Relaxed structures: ZnN2O6

In ZnN2O6, one N atom in 8 was replaced by Si, Ge or As. All runs used one cell of 36 atoms, in which the atoms and the lattice relaxed.

Si substituting for N in ZnN2O6 (Pa-3), 1 in 8, spin-polarized, relaxed in r2SCAN (VASP):
{"group": "R3", "cell": {"a": 10.795, "c": 13.003}, "sites": [["N", "3a", 0, 0, 0.8255], ["N", "9b", 0.0508, 0.4627, 0.2675], ["N", "9b", 0.1115, 0.7318, 0.0619], ["O", "9b", 0.0035, 0.8855, 0.8255], ["O", "9b", 0.012, 0.4019, 0.182], ["O", "9b", 0.0338, 0.6928, 0.1406], ["O", "9b", 0.0356, 0.5894, 0.6524], ["O", "9b", 0.0729, 0.1636, 0.6102], ["O", "9b", 0.1072, 0.3623, 0.678], ["O", "9b", 0.1493, 0.0111, 0.1845], ["O", "9b", 0.1662, 0.1095, 0.3929], ["Si", "3a", 0, 0, 0.1889], ["Zn", "3a", 0, 0, 0.5011], ["Zn", "9b", 0.0094, 0.4926, 0.4994]]}

Si substituting for N in ZnN2O6 (Pa-3), 1 in 8, spin-polarized, relaxed in PBEsol (VASP):
{"group": "R3", "cell": {"a": 10.787, "c": 13.06}, "sites": [["N", "3a", 0, 0, 0.826], ["N", "9b", 0.0514, 0.4628, 0.2678], ["N", "9b", 0.1119, 0.7315, 0.0615], ["O", "9b", 0.0036, 0.8852, 0.8258], ["O", "9b", 0.0113, 0.4022, 0.1826], ["O", "9b", 0.034, 0.6905, 0.1398], ["O", "9b", 0.0353, 0.5903, 0.6523], ["O", "9b", 0.0724, 0.1627, 0.61], ["O", "9b", 0.1057, 0.3608, 0.6786], ["O", "9b", 0.1502, 0.0103, 0.1843], ["O", "9b", 0.1665, 0.1069, 0.3924], ["Si", "3a", 0, 0, 0.189], ["Zn", "3a", 0, 0, 0.5003], ["Zn", "9b", 0.0089, 0.4925, 0.4997]]}

Ge substituting for N in ZnN2O6 (Pa-3), 1 in 8, spin-polarized, relaxed in r2SCAN (VASP):
{"group": "R3", "cell": {"a": 10.802, "c": 12.999}, "sites": [["Ge", "3a", 0, 0, 0.1972], ["N", "3a", 0, 0, 0.8258], ["N", "9b", 0.0502, 0.4648, 0.266], ["N", "9b", 0.1097, 0.73, 0.0617], ["O", "9b", 0.0004, 0.1561, 0.1883], ["O", "9b", 0.006, 0.8869, 0.8257], ["O", "9b", 0.011, 0.4078, 0.1795], ["O", "9b", 0.0314, 0.6914, 0.14], ["O", "9b", 0.0349, 0.5897, 0.6521], ["O", "9b", 0.0736, 0.1636, 0.6104], ["O", "9b", 0.1075, 0.363, 0.6763], ["O", "9b", 0.1655, 0.1119, 0.3933], ["Zn", "3a", 0, 0, 0.5017], ["Zn", "9b", 0.0093, 0.49, 0.4986]]}

Ge substituting for N in ZnN2O6 (Pa-3), 1 in 8, spin-polarized, relaxed in PBEsol (VASP):
{"group": "R3", "cell": {"a": 10.797, "c": 13.056}, "sites": [["Ge", "3a", 0, 0, 0.1955], ["N", "3a", 0, 0, 0.8261], ["N", "9b", 0.0509, 0.4647, 0.2666], ["N", "9b", 0.1103, 0.7302, 0.0614], ["O", "9b", 0.001, 0.157, 0.1876], ["O", "9b", 0.0056, 0.8864, 0.8259], ["O", "9b", 0.0105, 0.4072, 0.1806], ["O", "9b", 0.032, 0.6897, 0.1395], ["O", "9b", 0.0351, 0.5905, 0.6521], ["O", "9b", 0.073, 0.1625, 0.61], ["O", "9b", 0.1063, 0.3615, 0.6771], ["O", "9b", 0.166, 0.1093, 0.3927], ["Zn", "3a", 0, 0, 0.5007], ["Zn", "9b", 0.0086, 0.4902, 0.499]]}

As substituting for N in ZnN2O6 (Pa-3), 1 in 8, relaxed in r2SCAN (VASP):
{"group": "R3", "cell": {"a": 10.85, "c": 12.829}, "sites": [["As", "3a", 0, 0, 0.1962], ["N", "3a", 0, 0, 0.8256], ["N", "9b", 0.0504, 0.4614, 0.2669], ["N", "9b", 0.1094, 0.7285, 0.0615], ["O", "9b", 0.0002, 0.8844, 0.8256], ["O", "9b", 0.0017, 0.1516, 0.1864], ["O", "9b", 0.0126, 0.3994, 0.1806], ["O", "9b", 0.0327, 0.6904, 0.1414], ["O", "9b", 0.0364, 0.5862, 0.653], ["O", "9b", 0.0674, 0.1628, 0.6107], ["O", "9b", 0.1127, 0.3652, 0.6775], ["O", "9b", 0.1616, 0.1167, 0.3901], ["Zn", "3a", 0, 0, 0.5006], ["Zn", "9b", 0.0132, 0.495, 0.4989]]}

As substituting for N in ZnN2O6 (Pa-3), 1 in 8, relaxed in PBEsol (VASP):
{"group": "R3", "cell": {"a": 10.821, "c": 12.893}, "sites": [["As", "3a", 0, 0, 0.2036], ["N", "3a", 0, 0, 0.8261], ["N", "9b", 0.0503, 0.4613, 0.2678], ["N", "9b", 0.1091, 0.7261, 0.0595], ["O", "9b", 0.0005, 0.884, 0.8259], ["O", "9b", 0.0045, 0.1542, 0.1878], ["O", "9b", 0.0126, 0.3996, 0.1816], ["O", "9b", 0.0332, 0.6893, 0.1396], ["O", "9b", 0.0334, 0.5879, 0.6505], ["O", "9b", 0.0692, 0.1631, 0.6115], ["O", "9b", 0.1115, 0.3655, 0.6782], ["O", "9b", 0.1589, 0.1157, 0.3888], ["Zn", "3a", 0, 0, 0.5018], ["Zn", "9b", 0.0114, 0.4942, 0.4981]]}
